Relaxed structures: Al8P5Sb3

Biaxial strain was applied to Al8P5Sb3 in the (010) plane. Positive strain is tensile. Indices refer to the conventional cell of the ordered crystal (Pm). The atoms and the rest of the lattice relaxed, so that the only stress is the imposed one.

Al8P5Sb3 (Pm), relaxed in HSE06:
{"group": "Pm", "cell": {"a": 6.624, "b": 4.036, "c": 14.039, "beta": 90.0}, "sites": [["Al", "1a", 0.0148, 0, 0.6788], ["Al", "1a", 0.51, 0, 0.8275], ["Al", "1a", 0.5162, 0, 0.3486], ["Al", "1a", 0.9759, 0, 0.1801], ["Al", "1b", 0.0143, 0.5, 0.903], ["Al", "1b", 0.0166, 0.5, 0.4101], ["Al", "1b", 0.4711, 0.5, 0.5866], ["Al", "1b", 0.475, 0.5, 0.0652], ["P", "1a", 0.3744, 0, 0.6691], ["P", "1a", 0.8778, 0, 0.834], ["P", "1a", 0.8789, 0, 0.3415], ["P", "1b", 0.3778, 0.5, 0.9013], ["P", "1b", 0.3802, 0.5, 0.4212], ["Sb", "1a", 0.3696, 0, 0.1717], ["Sb", "1b", 0.868, 0.5, 0.077], ["Sb", "1b", 0.8713, 0.5, 0.5843]]}

Al8P5Sb3 (Pm), +0.75% biaxial strain in the (010) plane, relaxed in HSE06:
{"group": "Pm", "cell": {"a": 6.674, "b": 4.017, "c": 14.145, "beta": 90.0}, "sites": [["Al", "1a", 0.0152, 0, 0.6786], ["Al", "1a", 0.5098, 0, 0.8277], ["Al", "1a", 0.5163, 0, 0.3486], ["Al", "1a", 0.977, 0, 0.1799], ["Al", "1b", 0.0142, 0.5, 0.903], ["Al", "1b", 0.0166, 0.5, 0.4101], ["Al", "1b", 0.472, 0.5, 0.5867], ["Al", "1b", 0.4762, 0.5, 0.0655], ["P", "1a", 0.3739, 0, 0.6698], ["P", "1a", 0.8774, 0, 0.8331], ["P", "1a", 0.8783, 0, 0.3405], ["P", "1b", 0.3772, 0.5, 0.9023], ["P", "1b", 0.3795, 0.5, 0.4219], ["Sb", "1a", 0.3694, 0, 0.1723], ["Sb", "1b", 0.8678, 0.5, 0.0763], ["Sb", "1b", 0.8712, 0.5, 0.5836]]}

Al8P5Sb3 (Pm), +0.75% biaxial strain in the (010) plane, relaxed in PBEsol:
{"group": "Pm", "cell": {"a": 6.659, "b": 4.014, "c": 14.112, "beta": 90.01}, "sites": [["Al", "1a", 0.0151, 0, 0.6789], ["Al", "1a", 0.5105, 0, 0.8276], ["Al", "1a", 0.5171, 0, 0.349], ["Al", "1a", 0.976, 0, 0.1802], ["Al", "1b", 0.0148, 0.5, 0.9027], ["Al", "1b", 0.0175, 0.5, 0.41], ["Al", "1b", 0.471, 0.5, 0.5867], ["Al", "1b", 0.4749, 0.5, 0.0651], ["P", "1a", 0.3741, 0, 0.6698], ["P", "1a", 0.8772, 0, 0.8336], ["P", "1a", 0.8787, 0, 0.3412], ["P", "1b", 0.3775, 0.5, 0.9016], ["P", "1b", 0.38, 0.5, 0.4217], ["Sb", "1a", 0.3694, 0, 0.1727], ["Sb", "1b", 0.8676, 0.5, 0.076], ["Sb", "1b", 0.8707, 0.5, 0.5834]]}

Al8P5Sb3 (Pm), +0.75% biaxial strain in the (010) plane, relaxed in r2SCAN:
{"group": "Pm", "cell": {"a": 6.686, "b": 4.022, "c": 14.15, "beta": 90.0}, "sites": [["Al", "1a", 0.0153, 0, 0.6786], ["Al", "1a", 0.5098, 0, 0.8276], ["Al", "1a", 0.5162, 0, 0.3486], ["Al", "1a", 0.9775, 0, 0.1799], ["Al", "1b", 0.0142, 0.5, 0.903], ["Al", "1b", 0.0164, 0.5, 0.4102], ["Al", "1b", 0.4722, 0.5, 0.5867], ["Al", "1b", 0.4767, 0.5, 0.0655], ["P", "1a", 0.3738, 0, 0.6698], ["P", "1a", 0.8774, 0, 0.8331], ["P", "1a", 0.8781, 0, 0.3406], ["P", "1b", 0.3771, 0.5, 0.9023], ["P", "1b", 0.3793, 0.5, 0.4219], ["Sb", "1a", 0.3693, 0, 0.1722], ["Sb", "1b", 0.8678, 0.5, 0.0764], ["Sb", "1b", 0.871, 0.5, 0.5837]]}

Al8P5Sb3 (Pm), +1.5% biaxial strain in the (010) plane, relaxed in HSE06:
{"group": "Pm", "cell": {"a": 6.724, "b": 4.001, "c": 14.25, "beta": 90.0}, "sites": [["Al", "1a", 0.0155, 0, 0.6785], ["Al", "1a", 0.5095, 0, 0.8278], ["Al", "1a", 0.5163, 0, 0.3486], ["Al", "1a", 0.9781, 0, 0.1797], ["Al", "1b", 0.0142, 0.5, 0.903], ["Al", "1b", 0.0165, 0.5, 0.4101], ["Al", "1b", 0.4728, 0.5, 0.5868], ["Al", "1b", 0.4773, 0.5, 0.0657], ["P", "1a", 0.3735, 0, 0.6704], ["P", "1a", 0.8772, 0, 0.8323], ["P", "1a", 0.8778, 0, 0.3397], ["P", "1b", 0.3768, 0.5, 0.9032], ["P", "1b", 0.379, 0.5, 0.4225], ["Sb", "1a", 0.3691, 0, 0.1727], ["Sb", "1b", 0.8677, 0.5, 0.0758], ["Sb", "1b", 0.871, 0.5, 0.583]]}

Al8P5Sb3 (Pm), +1.5% biaxial strain in the (010) plane, relaxed in PBEsol:
{"group": "Pm", "cell": {"a": 6.708, "b": 3.996, "c": 14.217, "beta": 90.01}, "sites": [["Al", "1a", 0.0155, 0, 0.6787], ["Al", "1a", 0.5102, 0, 0.8277], ["Al", "1a", 0.5171, 0, 0.349], ["Al", "1a", 0.9771, 0, 0.18], ["Al", "1b", 0.0147, 0.5, 0.9027], ["Al", "1b", 0.0174, 0.5, 0.41], ["Al", "1b", 0.4719, 0.5, 0.5868], ["Al", "1b", 0.4762, 0.5, 0.0654], ["P", "1a", 0.3736, 0, 0.6705], ["P", "1a", 0.8768, 0, 0.8326], ["P", "1a", 0.8781, 0, 0.3402], ["P", "1b", 0.3769, 0.5, 0.9026], ["P", "1b", 0.3794, 0.5, 0.4224], ["Sb", "1a", 0.3691, 0, 0.1732], ["Sb", "1b", 0.8675, 0.5, 0.0755], ["Sb", "1b", 0.8705, 0.5, 0.5828]]}

Al8P5Sb3 (Pm), +1.5% biaxial strain in the (010) plane, relaxed in r2SCAN:
{"group": "Pm", "cell": {"a": 6.736, "b": 4.006, "c": 14.256, "beta": 90.0}, "sites": [["Al", "1a", 0.0156, 0, 0.6785], ["Al", "1a", 0.5095, 0, 0.8278], ["Al", "1a", 0.5162, 0, 0.3486], ["Al", "1a", 0.9784, 0, 0.1798], ["Al", "1b", 0.0142, 0.5, 0.903], ["Al", "1b", 0.0163, 0.5, 0.4102], ["Al", "1b", 0.473, 0.5, 0.5868], ["Al", "1b", 0.4778, 0.5, 0.0657], ["P", "1a", 0.3733, 0, 0.6703], ["P", "1a", 0.8772, 0, 0.8323], ["P", "1a", 0.8777, 0, 0.3397], ["P", "1b", 0.3767, 0.5, 0.9032], ["P", "1b", 0.3787, 0.5, 0.4225], ["Sb", "1a", 0.369, 0, 0.1726], ["Sb", "1b", 0.8676, 0.5, 0.0759], ["Sb", "1b", 0.8708, 0.5, 0.5831]]}

Al8P5Sb3 (Pm), +2.25% biaxial strain in the (010) plane, relaxed in HSE06:
{"group": "Pm", "cell": {"a": 6.773, "b": 3.985, "c": 14.355, "beta": 90.0}, "sites": [["Al", "1a", 0.0158, 0, 0.6784], ["Al", "1a", 0.5092, 0, 0.8279], ["Al", "1a", 0.5162, 0, 0.3485], ["Al", "1a", 0.979, 0, 0.1796], ["Al", "1b", 0.0141, 0.5, 0.9031], ["Al", "1b", 0.0163, 0.5, 0.4102], ["Al", "1b", 0.4734, 0.5, 0.5868], ["Al", "1b", 0.4784, 0.5, 0.0659], ["P", "1a", 0.373, 0, 0.6709], ["P", "1a", 0.8771, 0, 0.8315], ["P", "1a", 0.8774, 0, 0.339], ["P", "1b", 0.3763, 0.5, 0.904], ["P", "1b", 0.3785, 0.5, 0.4231], ["Sb", "1a", 0.3688, 0, 0.1731], ["Sb", "1b", 0.8675, 0.5, 0.0754], ["Sb", "1b", 0.8709, 0.5, 0.5825]]}

Al8P5Sb3 (Pm), +2.25% biaxial strain in the (010) plane, relaxed in PBEsol:
{"group": "Pm", "cell": {"a": 6.758, "b": 3.979, "c": 14.322, "beta": 90.01}, "sites": [["Al", "1a", 0.0158, 0, 0.6786], ["Al", "1a", 0.5099, 0, 0.8279], ["Al", "1a", 0.5171, 0, 0.349], ["Al", "1a", 0.9782, 0, 0.1798], ["Al", "1b", 0.0147, 0.5, 0.9027], ["Al", "1b", 0.0173, 0.5, 0.41], ["Al", "1b", 0.4727, 0.5, 0.5869], ["Al", "1b", 0.4774, 0.5, 0.0656], ["P", "1a", 0.3731, 0, 0.671], ["P", "1a", 0.8766, 0, 0.8318], ["P", "1a", 0.8776, 0, 0.3394], ["P", "1b", 0.3764, 0.5, 0.9035], ["P", "1b", 0.3788, 0.5, 0.423], ["Sb", "1a", 0.3689, 0, 0.1736], ["Sb", "1b", 0.8674, 0.5, 0.075], ["Sb", "1b", 0.8704, 0.5, 0.5822]]}

Al8P5Sb3 (Pm), +2.25% biaxial strain in the (010) plane, relaxed in r2SCAN:
{"group": "Pm", "cell": {"a": 6.786, "b": 3.991, "c": 14.361, "beta": 90.0}, "sites": [["Al", "1a", 0.0159, 0, 0.6784], ["Al", "1a", 0.5091, 0, 0.8279], ["Al", "1a", 0.5162, 0, 0.3485], ["Al", "1a", 0.9793, 0, 0.1796], ["Al", "1b", 0.0141, 0.5, 0.9031], ["Al", "1b", 0.0162, 0.5, 0.4102], ["Al", "1b", 0.4736, 0.5, 0.5869], ["Al", "1b", 0.4788, 0.5, 0.0659], ["P", "1a", 0.3729, 0, 0.6708], ["P", "1a", 0.8771, 0, 0.8316], ["P", "1a", 0.8773, 0, 0.339], ["P", "1b", 0.3763, 0.5, 0.9039], ["P", "1b", 0.3783, 0.5, 0.4231], ["Sb", "1a", 0.3687, 0, 0.173], ["Sb", "1b", 0.8674, 0.5, 0.0754], ["Sb", "1b", 0.8708, 0.5, 0.5826]]}

Al8P5Sb3 (Pm), +2.25% biaxial strain in the (010) plane, other dimensions held, relaxed in HSE06:
{"group": "Pm", "cell": {"a": 6.773, "b": 4.036, "c": 14.355, "beta": 90.0}, "sites": [["Al", "1a", 0.0153, 0, 0.6784], ["Al", "1a", 0.5089, 0, 0.8278], ["Al", "1a", 0.5159, 0, 0.3484], ["Al", "1a", 0.9783, 0, 0.1795], ["Al", "1b", 0.0138, 0.5, 0.9031], ["Al", "1b", 0.0159, 0.5, 0.4103], ["Al", "1b", 0.4731, 0.5, 0.5868], ["Al", "1b", 0.4779, 0.5, 0.066], ["P", "1a", 0.3733, 0, 0.6703], ["P", "1a", 0.8776, 0, 0.8321], ["P", "1a", 0.878, 0, 0.3395], ["P", "1b", 0.3768, 0.5, 0.9035], ["P", "1b", 0.3789, 0.5, 0.4225], ["Sb", "1a", 0.3689, 0, 0.1723], ["Sb", "1b", 0.8678, 0.5, 0.0761], ["Sb", "1b", 0.8715, 0.5, 0.5833]]}

Al8P5Sb3 (Pm), +2.25% biaxial strain in the (010) plane, other dimensions held, relaxed in PBEsol:
{"group": "Pm", "cell": {"a": 6.758, "b": 4.033, "c": 14.322, "beta": 90.01}, "sites": [["Al", "1a", 0.0153, 0, 0.6786], ["Al", "1a", 0.5096, 0, 0.8277], ["Al", "1a", 0.5167, 0, 0.3488], ["Al", "1a", 0.9774, 0, 0.1798], ["Al", "1b", 0.0143, 0.5, 0.9028], ["Al", "1b", 0.0167, 0.5, 0.4101], ["Al", "1b", 0.4722, 0.5, 0.5868], ["Al", "1b", 0.4768, 0.5, 0.0656], ["P", "1a", 0.3734, 0, 0.6703], ["P", "1a", 0.8773, 0, 0.8325], ["P", "1a", 0.8782, 0, 0.34], ["P", "1b", 0.377, 0.5, 0.9028], ["P", "1b", 0.3793, 0.5, 0.4224], ["Sb", "1a", 0.369, 0, 0.1727], ["Sb", "1b", 0.8677, 0.5, 0.0759], ["Sb", "1b", 0.8711, 0.5, 0.5831]]}

Al8P5Sb3 (Pm), +2.25% biaxial strain in the (010) plane, other dimensions held, relaxed in r2SCAN:
{"group": "Pm", "cell": {"a": 6.786, "b": 4.04, "c": 14.361, "beta": 90.0}, "sites": [["Al", "1a", 0.0155, 0, 0.6784], ["Al", "1a", 0.5089, 0, 0.8278], ["Al", "1a", 0.5159, 0, 0.3484], ["Al", "1a", 0.9787, 0, 0.1795], ["Al", "1b", 0.0138, 0.5, 0.9031], ["Al", "1b", 0.0158, 0.5, 0.4103], ["Al", "1b", 0.4733, 0.5, 0.5868], ["Al", "1b", 0.4783, 0.5, 0.0659], ["P", "1a", 0.3731, 0, 0.6703], ["P", "1a", 0.8776, 0, 0.8321], ["P", "1a", 0.8778, 0, 0.3395], ["P", "1b", 0.3767, 0.5, 0.9034], ["P", "1b", 0.3787, 0.5, 0.4225], ["Sb", "1a", 0.3688, 0, 0.1723], ["Sb", "1b", 0.8677, 0.5, 0.0762], ["Sb", "1b", 0.8713, 0.5, 0.5834]]}
